Monoclinic K2Cu3Br5 from first principles

K2Cu3Br5 was modelled from K2Li3Br5 (C2/m) by replacing Li by Cu.

How was it computed?
We optimised the atoms and lattice with plane-wave r2SCAN in VASP, keeping the symmetry. We then ran the hybrid HSE06 (VASP) on the result. For comparison we relaxed it with PBEsol (VASP).

Computing times, on virtual CPUs of a shared Intel Xeon server
Method | k-points | One run
r2SCAN (VASP) | 6×6×6 | not given
r2SCAN (GPAW) | 6×6×6 | 20 min on 8 CPUs
PBEsol (VASP) | 6×6×6 | not given
TPSS (VASP) | 6×6×6 | not given
HLE17 (VASP) | 6×6×6 | not given
HSE06 (VASP) | 4×4×4 | not given
One run is the wall time to compute the 10-atom cell from scratch, at fixed geometry with those k-points, plus any analysis of its bands, orbitals and charges, which differs between methods.

A machine-learned potential finds that this structure, once disturbed, distorts and gains at least 50 meV per atom. The formation energy's elemental references include the Br2 molecule.

What does the calculation predict?
Band gap (eV): r2SCAN gives 1.83, HSE06 gives 3.07, PBEsol gives 1.38
Formation energy (eV/atom): r2SCAN gives −1.053, PBEsol gives −0.903
Volume per atom (Å³): r2SCAN gives 25.60, PBEsol gives 24.56
Harmonic-mean electron mass (m_e): r2SCAN gives 0.320, PBEsol gives 0.289

In r2SCAN the gap is indirect; the valence edge is mainly Cu d; the conduction edge is mainly Cu s and Br s.

What is known of its stability?
At 0 K, the machine-learned potential SevenNet-l3i5+D3(BJ) finds it unstable, with imaginary vibration at the zone centre (down to 46i cm⁻¹).

Where are the atoms?
data_K2Cu3Br5
_symmetry_space_group_name_H-M 'C2/m'
_symmetry_Int_Tables_number 12
_cell_length_a 14.482
_cell_length_b 4.054
_cell_length_c 9.512
_cell_angle_alpha 90
_cell_angle_beta 113.53
_cell_angle_gamma 90
loop_
_atom_site_label
_atom_site_fract_x
_atom_site_fract_y
_atom_site_fract_z
Cu1 0 0 0
Cu2 0.553 0 0.2717
K1 0.1749 0 0.7141
Br1 0 0.5 0.5
Br2 0.1547 0 0.319
Br3 0.3923 0 0.0532